Computed properties of La4FeNiO8 (C2/m)

La4FeNiO8 was built from La2NiO4 (Cmce) by replacing 50% of the Ni by Fe in an ordered pattern.

Structure relaxed by PBEsol in the program VASP. Also run on that structure: r2SCAN (VASP). Relaxed separately: the machine-learned potential PET-OMat-S.

Computing times, on virtual CPUs of a shared Intel Xeon server
Method | k-points | One run
PBEsol (VASP) | 7×7×6 | not given
r2SCAN (VASP) | 7×7×6 | not given
HSE06 (VASP) | 4×4×4 | not given
PET-OMat-S | n/a | under 1 s on 1 CPU
PBEsol+DMFT (w2dynamics) | 8×6×8 | 25 min on 8 CPUs
One run is the wall time to compute the 14-atom cell from scratch, at fixed geometry with those k-points, plus any analysis of its bands, orbitals and charges, which differs between methods. DMFT's k-points and times are for primitive cells, which can have fewer atoms, and one run covers its bands and all the iterations of its loop.

PBEsol often misses the gap of magnetic compounds like this one. The density of states is a broadened average over interpolated bands, and can be 20% or more from the value at the Fermi level itself. The spins were started parallel, and another order may lie lower.

data_La4FeNiO8
_symmetry_space_group_name_H-M 'C2/m'
_symmetry_Int_Tables_number 12
_cell_length_a 13.031
_cell_length_b 5.226
_cell_length_c 5.466
_cell_angle_alpha 90
_cell_angle_beta 90.4
_cell_angle_gamma 90
loop_
_atom_site_label
_atom_site_fract_x
_atom_site_fract_y
_atom_site_fract_z
O1 0.0126 0.2454 0.2482
O2 0.3234 0 0.4544
O3 0.8073 0 0.0687
Fe1 0 0.5 0.5
Ni1 0 0 0
La1 0.3628 0 0.0087
La2 0.1402 0 0.5152

At 0 K, PET-OMat-S finds it unstable, with imaginary vibration at the zone centre (down to 45i cm⁻¹).

Method | Formation energy (eV/atom) | Spin moment per atom (μB) | Volume per atom (Å³) | Density of states within 0.4 eV of E_F (states/eV per atom)
PBEsol | −2.745 | 0.28 | 13.30 | 0.32
PET-OMat-S | n/a | n/a | 14.18 | n/a
r2SCAN | n/a | 0.29 | n/a | 0.14

It has no band gap in PBEsol. Dynamical mean-field theory (PBEsol+DMFT in w2dynamics; U = 7.2 eV and J = 0.82 eV on Fe d; U = 8.9 eV and J = 0.93 eV on Ni d; a static U of 8 eV on O p; no 4f states) describes the paramagnet at 600 K. Such results depend on U and J, and a gap is typically 0.6 eV off. The paramagnet is an insulator, whose states are 56% Fe and Ni d just below the gap and 2% just above. It has a gap of about 0.5 eV and unscreened d moments of up to 3.7 μB.